Orthorhombic La3Rh2ZnGa2 from first principles

This crystal was modelled from La3Rh2In3 (P-62m) by replacing 66.7% of the In by Ga in an ordered pattern, then replacing In by Zn, then rearranging the Ga and Zn atoms into a pattern of space group Imm2.

We optimised the atoms and lattice with plane-wave PBEsol in our DFT code, keeping the symmetry. We then ran the hybrid HSE06 (our DFT code) on the result.

Computing times, on virtual CPUs of a shared AMD EPYC server
Method | k-points | One run
PBEsol (our DFT code) | 5×5×5 | 2.2 min on 1 CPU
HSE06 (our DFT code) | 5×5×5 | 3.2 min on 12 CPUs
HSE12s (our DFT code) | 5×5×5 | 2.1 min on 12 CPUs
One run is the wall time to compute the 16-atom cell from scratch, at fixed geometry with those k-points, plus any analysis of its bands, orbitals and charges, which differs between methods.

HSE06 tends to make a metal's bands too wide and its moments too large, so a GGA is often nearer to measurement. The density of states is a broadened average over interpolated bands, and can be 20% or more from the value at the Fermi level itself. The k-mesh alone can make changes of about 3% in the density of states, so its trend here is hardly resolved.

The crystal is orthorhombic (Imm2). Its primitive cell in extended XYZ format, in Å:
16
Lattice="-7.0455 -0.0102 0 0 0 -8.154 3.5317 -6.1775 -4.077" pbc="T T T"
Rh -0.028 -4.126 -10.193
Rh 0.05 -4.223 -6.116
Rh -3.476 -1.975 -2.039
Rh -3.553 -2.072 -6.116
Ga -4.377 -4.61 -10.193
Ga -5.443 -0.013 -6.116
Ga -5.35 -0.013 -2.039
Ga -0.859 -1.591 -6.116
Zn 2.695 -4.72 -6.116
Zn -0.833 -1.47 -2.039
La 1.408 -2.474 -4.086
La 1.408 -2.474 -8.145
La -2.827 -0.009 -8.112
La -2.827 -0.009 -4.119
La -2.113 -3.72 -4.068
La -2.113 -3.72 -8.163

Property | PBEsol | HSE06
Formation energy (eV/atom) | −0.577 | n/a
Volume per atom (Å³) | 22.20 | n/a
Density of states within 0.4 eV of E_F (states/eV per atom) | 0.77 | 0.61

It has no band gap in PBEsol, and the states at the Fermi level are mainly La d and Ga p. It has none in HSE06 or HSE12s either. r2SCAN in the program GPAW has no result, as it didn't converge within the allowed steps.

At 0 K, the machine-learned potential PET-OMat-S finds no imaginary vibration at the zone centre.